Relaxed structures: YRu3SnSi

Biaxial strain was applied to YRu3SnSi in the (0001) plane. Positive strain is tensile. The atoms and the rest of the lattice relaxed, so that the only stress is the imposed one.

YRu3SnSi (P-6m2), +1.2% biaxial strain in the (0001) plane, spin-polarized, relaxed in PBE (VASP):
{"group": "P-6m2", "cell": {"a": 5.738, "c": 3.863}, "sites": [["Ru", "3k", 0.5106, 0.0212, 0.5], ["Si", "1e", "2/3", "1/3", 0], ["Sn", "1c", "1/3", "2/3", 0], ["Y", "1a", 0, 0, 0]]}

YRu3SnSi (P-6m2), +2.4% biaxial strain in the (0001) plane, spin-polarized, relaxed in PBE (VASP):
{"group": "P-6m2", "cell": {"a": 5.806, "c": 3.824}, "sites": [["Ru", "3k", 0.5114, 0.0227, 0.5], ["Si", "1e", "2/3", "1/3", 0], ["Sn", "1c", "1/3", "2/3", 0], ["Y", "1a", 0, 0, 0]]}

YRu3SnSi (P-6m2), +3.6% biaxial strain in the (0001) plane, spin-polarized, relaxed in PBE (VASP):
{"group": "P-6m2", "cell": {"a": 5.874, "c": 3.779}, "sites": [["Ru", "3k", 0.5121, 0.0242, 0.5], ["Si", "1e", "2/3", "1/3", 0], ["Sn", "1c", "1/3", "2/3", 0], ["Y", "1a", 0, 0, 0]]}

YRu3SnSi (P-6m2), +3.6% biaxial strain in the (0001) plane, other dimensions held, spin-polarized, relaxed in PBE (VASP):
{"group": "P-6m2", "cell": {"a": 5.874, "c": 3.899}, "sites": [["Ru", "3k", 0.5121, 0.0242, 0.5], ["Si", "1e", "2/3", "1/3", 0], ["Sn", "1c", "1/3", "2/3", 0], ["Y", "1a", 0, 0, 0]]}
